Relaxed structures: Sc2InN3

In Sc2InN3, a fraction x of the In atoms was replaced by Al. Every composition used one cell of 12 atoms with 2 of these sites, and the atoms and the lattice relaxed.

Sc4AlInN6 (Cmmm), relaxed in LDA (VASP):
{"group": "Cmmm", "cell": {"a": 4.422, "b": 13.248, "c": 4.416}, "sites": [["Al", "2b", 0, 0.5, 0], ["In", "2d", 0, 0, 0.5], ["N", "2a", 0, 0, 0], ["N", "2c", 0, 0.5, 0.5], ["N", "4i", 0, 0.3428, 0], ["N", "4j", 0, 0.173, 0.5], ["Sc", "4i", 0, 0.1644, 0], ["Sc", "4j", 0, 0.3352, 0.5]]}
